Computed properties of La3LuAl4O12 (Im-3m)

La3LuAl4O12 was modelled from LaAlO3 (Pm-3m) by replacing 25% of the La by Lu in an ordered pattern.

Method
We optimised the atoms and lattice with plane-wave HSE06 in our DFT code, keeping the symmetry. For comparison we relaxed it with r2SCAN (our DFT code) and the machine-learned potential MACE-MPA-0.

Computing times, on virtual CPUs of a shared AMD EPYC server
Method | k-points | One run
HSE06 (our DFT code) | 4×4×4 | 69 s on 2 CPUs
r2SCAN (our DFT code) | 4×4×4 | 24 s on 1 CPU
r2SCAN+rVV10 (VASP) | 4×4×4 | not given
MS1 (VASP) | 4×4×4 | not given
HISS (our DFT code) | 3×3×3 | 76 s on 1 CPU
HSE06+BSE (VASP) | 4×4×4 | not given
MACE-MPA-0 | n/a | under 1 s on 1 CPU
One run is the wall time to compute the 20-atom cell from scratch, at fixed geometry with those k-points, plus any analysis of its bands, orbitals and charges, which differs between methods. Semilocal runs correct the energies, forces and stresses of HISS (our DFT code) for a coarse k-mesh, and a single run's time leaves them out. The time of a method with +BSE in its name includes its semilocal bands and screening, but not the run whose gap it borrows.

A machine-learned potential finds that this structure, once disturbed, distorts and gains at least 30 meV per atom.

Structure
The crystal is cubic (Im-3m). Its primitive cell in fractional coordinates:
a, b, c = 6.489, 6.489, 6.489 Å; α, β, γ = 70.53°, 70.53°, 109.47°
O 0.2473 0 0.2473
O 0.2473 0.4947 0.7527
O 0.7527 0 0.7527
O 0.7527 0.5053 0.2473
O 0.2473 0.7527 0
O 0.2473 0.2473 0.5053
O 0.7527 0.7527 0.4947
O 0.7527 0.2473 0
O 0.4947 0.2473 0.7527
O 0.5053 0.7527 0.2473
O 0 0.2473 0.2473
O 0 0.7527 0.7527
Al 0.5 0 0
Al 0.5 0.5 0.5
Al 0 0 0.5
Al 0 0.5 0
Lu 0 0 0
La 0 0.5 0.5
La 0.5 0 0.5
La 0.5 0.5 0

Al has 6 O at 1.87 Å.

Properties
Property | HSE06 | r2SCAN | MACE-MPA-0
Band gap (eV) | 4.83 | 3.93 | n/a
Formation energy (eV/atom) | −3.383 | −3.556 | −3.411
Volume per atom (Å³) | 10.52 | 10.59 | 10.79
Harmonic-mean electron mass (m_e) | 0.452 | 0.538 | n/a
Harmonic-mean hole mass (m_e) | 0.81 | n/a | n/a

In HSE06 the gap is indirect. Excitons were added by the Bethe-Salpeter equation (HSE06+BSE, in VASP), on PBEsol bands moved rigidly to the gap of HSE06. The equation's k-mesh and limited bands can put its refractive index 5% off, or 10% near the absorption edge. HSE06's gap is often 1 to 3 eV too narrow in a wide-gap crystal, and about 1 eV in a thin film, which puts the excitons too low by as much, and an index up to 15% too high. In HSE06+BSE, the mean refractive index at 589 nm is 2.15.

Stability
At 0 K, PBEsol in our DFT code finds it unstable, with imaginary vibration at the zone centre (down to 167i cm⁻¹).